Relaxed structures: Ga5AlN3P3

In Ga5AlN3P3, every P atom was replaced by As or Sb. Each began in the structure of Ga5AlN3P3, and the atoms and the lattice relaxed within its symmetry.

Ga5AlN3P3 (Cm), relaxed in PBEsol (VASP):
{"group": "Cm", "cell": {"a": 11.505, "b": 3.528, "c": 9.851, "beta": 114.27}, "sites": [["Al", "2a", 0.0064, 0, 0.9576], ["Ga", "2a", 0.1535, 0.5, 0.3336], ["Ga", "2a", 0.1779, 0.5, 0.8296], ["Ga", "2a", 0.3084, 0, 0.1307], ["Ga", "2a", 0.3512, 0, 0.6968], ["Ga", "2a", 0.4957, 0.5, 0.5432], ["N", "2a", 0.0053, 0.5, 0.655], ["N", "2a", 0.1633, 0, 0.9304], ["N", "2a", 0.341, 0.5, 0.7962], ["P", "2a", 0.1675, 0, 0.4837], ["P", "2a", 0.3338, 0.5, 0.293], ["P", "2a", 0.496, 0, 0.1003]]}

Ga5AlN3As3 (Cm), held on the lattice of Ga5AlN3P3, relaxed in PBEsol (VASP):
{"group": "Cm", "cell": {"a": 11.505, "b": 3.528, "c": 9.851, "beta": 114.27}, "sites": [["Al", "2a", 0.0087, 0, 0.9481], ["As", "2a", 0.1663, 0, 0.489], ["As", "2a", 0.3378, 0.5, 0.2954], ["As", "2a", 0.4948, 0, 0.0947], ["Ga", "2a", 0.1513, 0.5, 0.3328], ["Ga", "2a", 0.1809, 0.5, 0.8283], ["Ga", "2a", 0.3018, 0, 0.122], ["Ga", "2a", 0.3536, 0, 0.7033], ["Ga", "2a", 0.4942, 0.5, 0.5557], ["N", "2a", 0.006, 0.5, 0.6626], ["N", "2a", 0.1635, 0, 0.9222], ["N", "2a", 0.3411, 0.5, 0.7959]]}
